Relaxed structures: Ti2TaCo6Pt3

In Ti2TaCo6Pt3, every Co atom was replaced by Ni, Cu or Rh. Each began in the structure of Ti2TaCo6Pt3, and the atoms and the lattice relaxed within its symmetry.

Ti2TaCo6Pt3 (Pmm2), relaxed in r2SCAN:
{"group": "Pmm2", "cell": {"a": 3.687, "b": 3.731, "c": 11.045}, "sites": [["Co", "1b", 0, 0.5, 0.5056], ["Co", "1c", 0.5, 0, 0.5061], ["Co", "1c", 0.5, 0, 0.8271], ["Co", "1d", 0.5, 0.5, 0.3456], ["Co", "1d", 0.5, 0.5, 0.6605], ["Co", "1d", 0.5, 0.5, 0.9937], ["Pt", "1b", 0, 0.5, 0.1678], ["Pt", "1b", 0, 0.5, 0.8261], ["Pt", "1c", 0.5, 0, 0.1671], ["Ta", "1a", 0, 0, 0.3534], ["Ti", "1a", 0, 0, 0.6586], ["Ti", "1a", 0, 0, 0.9884]]}

Ti2TaNi6Pt3 (Pmm2), relaxed in r2SCAN:
{"group": "Pmm2", "cell": {"a": 3.765, "b": 3.773, "c": 10.939}, "sites": [["Ni", "1b", 0, 0.5, 0.5048], ["Ni", "1c", 0.5, 0, 0.505], ["Ni", "1c", 0.5, 0, 0.8256], ["Ni", "1d", 0.5, 0.5, 0.3458], ["Ni", "1d", 0.5, 0.5, 0.6595], ["Ni", "1d", 0.5, 0.5, 0.995], ["Pt", "1b", 0, 0.5, 0.1692], ["Pt", "1b", 0, 0.5, 0.8261], ["Pt", "1c", 0.5, 0, 0.1682], ["Ta", "1a", 0, 0, 0.3497], ["Ti", "1a", 0, 0, 0.6609], ["Ti", "1a", 0, 0, 0.9901]]}

Ti2TaCu6Pt3 (Pmm2), relaxed in r2SCAN:
{"group": "Pmm2", "cell": {"a": 3.874, "b": 3.992, "c": 10.757}, "sites": [["Cu", "1b", 0, 0.5, 0.1728], ["Cu", "1b", 0, 0.5, 0.4948], ["Cu", "1c", 0.5, 0, 0.4958], ["Cu", "1d", 0.5, 0.5, 0.006], ["Cu", "1d", 0.5, 0.5, 0.3398], ["Cu", "1d", 0.5, 0.5, 0.6531], ["Pt", "1b", 0, 0.5, 0.8325], ["Pt", "1c", 0.5, 0, 0.1722], ["Pt", "1c", 0.5, 0, 0.8338], ["Ta", "1a", 0, 0, 0.659], ["Ti", "1a", 0, 0, 0.006], ["Ti", "1a", 0, 0, 0.3341]]}

Ti2TaRh6Pt3 (Pmm2), relaxed in r2SCAN:
{"group": "Pmm2", "cell": {"a": 3.843, "b": 3.866, "c": 11.665}, "sites": [["Pt", "1b", 0, 0.5, 0.166], ["Pt", "1b", 0, 0.5, 0.8316], ["Pt", "1c", 0.5, 0, 0.1662], ["Rh", "1b", 0, 0.5, 0.5021], ["Rh", "1c", 0.5, 0, 0.5017], ["Rh", "1c", 0.5, 0, 0.8321], ["Rh", "1d", 0.5, 0.5, 0.3359], ["Rh", "1d", 0.5, 0.5, 0.6658], ["Rh", "1d", 0.5, 0.5, 0.998], ["Ta", "1a", 0, 0, 0.3421], ["Ti", "1a", 0, 0, 0.6657], ["Ti", "1a", 0, 0, 0.9928]]}

Ti2TaRh6Pt3 (Pmm2), held on the lattice of Ti2TaCo6Pt3, relaxed in LDA:
{"group": "Pmm2", "cell": {"a": 3.638, "b": 3.686, "c": 10.896}, "sites": [["Pt", "1b", 0, 0.5, 0.1644], ["Pt", "1b", 0, 0.5, 0.8315], ["Pt", "1c", 0.5, 0, 0.1643], ["Rh", "1b", 0, 0.5, 0.5041], ["Rh", "1c", 0.5, 0, 0.5043], ["Rh", "1c", 0.5, 0, 0.8318], ["Rh", "1d", 0.5, 0.5, 0.3364], ["Rh", "1d", 0.5, 0.5, 0.6665], ["Rh", "1d", 0.5, 0.5, 0.9968], ["Ta", "1a", 0, 0, 0.3415], ["Ti", "1a", 0, 0, 0.6658], ["Ti", "1a", 0, 0, 0.9928]]}

Ti2TaRh6Pt3 (Pmm2), held on the lattice of Ti2TaCo6Pt3, relaxed in r2SCAN:
{"group": "Pmm2", "cell": {"a": 3.687, "b": 3.731, "c": 11.044}, "sites": [["Pt", "1b", 0, 0.5, 0.1647], ["Pt", "1b", 0, 0.5, 0.8315], ["Pt", "1c", 0.5, 0, 0.1647], ["Rh", "1b", 0, 0.5, 0.5037], ["Rh", "1c", 0.5, 0, 0.5038], ["Rh", "1c", 0.5, 0, 0.8318], ["Rh", "1d", 0.5, 0.5, 0.3362], ["Rh", "1d", 0.5, 0.5, 0.6664], ["Rh", "1d", 0.5, 0.5, 0.9971], ["Ta", "1a", 0, 0, 0.3416], ["Ti", "1a", 0, 0, 0.6657], ["Ti", "1a", 0, 0, 0.9929]]}
